Relaxed structures: CeO2

Films of CeO2 with (111) faces were cut to different thicknesses. Each has the bulk's composition, and bare surfaces. The in-plane lattice was held at the bulk's, and all atoms relaxed.

The (111) surface of CeO2 (Fm-3m), 6.2 Å film, relaxed in PBEsol (VASP):
6
Lattice="3.8168 0 0 -1.9084 3.3054 0 0 0 17.6746" pbc="T T F"
O 0 0 6.548
Ce 0 2.204 7.3
O 1.908 1.102 8.097
O 0 2.204 9.578
Ce 1.908 1.102 10.375
O 0 0 11.127

The (111) surface of CeO2 (Fm-3m), 6.2 Å film, relaxed in PBE (CP2K):
6
Lattice="3.873 0 0 -1.9365 3.3541 0 0 0 17.6746" pbc="T T F"
O 0 0 6.507
Ce 0 2.236 7.27
O 1.936 1.118 8.068
O 0 2.236 9.606
Ce 1.936 1.118 10.404
O 0 0 11.167

The (111) surface of CeO2 (Fm-3m), 9.3 Å film, relaxed in PBEsol (VASP):
9
Lattice="3.8168 0 0 -1.9084 3.3054 0 0 0 20.791" pbc="T T F"
O 0 0 6.545
Ce 0 2.204 7.299
O 1.908 1.102 8.083
O 0 2.204 9.603
Ce 1.908 1.102 10.395
O 0 0 11.188
O 1.908 1.102 12.708
Ce 0 0 13.492
O 0 2.204 14.246

The (111) surface of CeO2 (Fm-3m), 9.3 Å film, relaxed in PBE (CP2K):
9
Lattice="3.873 0 0 -1.9365 3.3541 0 0 0 20.791" pbc="T T F"
O 0 0 6.483
Ce 0 2.236 7.248
O 1.936 1.118 8.037
O 0 2.236 9.595
Ce 1.936 1.118 10.395
O 0 0 11.196
O 1.936 1.118 12.754
Ce 0 0 13.543
O 0 2.236 14.308

The (111) surface of CeO2 (Fm-3m), 12.5 Å film, relaxed in PBEsol (VASP):
12
Lattice="3.8168 0 0 -1.9084 3.3054 0 0 0 23.9073" pbc="T T F"
O 0 0 6.544
Ce 0 2.204 7.298
O 1.908 1.102 8.082
O 0 2.204 9.599
Ce 1.908 1.102 10.393
O 0 0 11.171
O 1.908 1.102 12.736
Ce 0 0 13.515
O 0 2.204 14.308
O 0 0 15.825
Ce 0 2.204 16.61
O 1.908 1.102 17.364

The (111) surface of CeO2 (Fm-3m), 12.5 Å film, relaxed in PBE (CP2K):
12
Lattice="3.873 0 0 -1.9365 3.3541 0 0 0 23.9073" pbc="T T F"
O 0 0 6.465
Ce 0 2.236 7.229
O 1.936 1.118 8.019
O 0 2.236 9.574
Ce 1.936 1.118 10.374
O 0 0 11.165
O 1.936 1.118 12.742
Ce 0 0 13.533
O 0 2.236 14.334
O 0 0 15.888
Ce 0 2.236 16.678
O 1.936 1.118 17.442
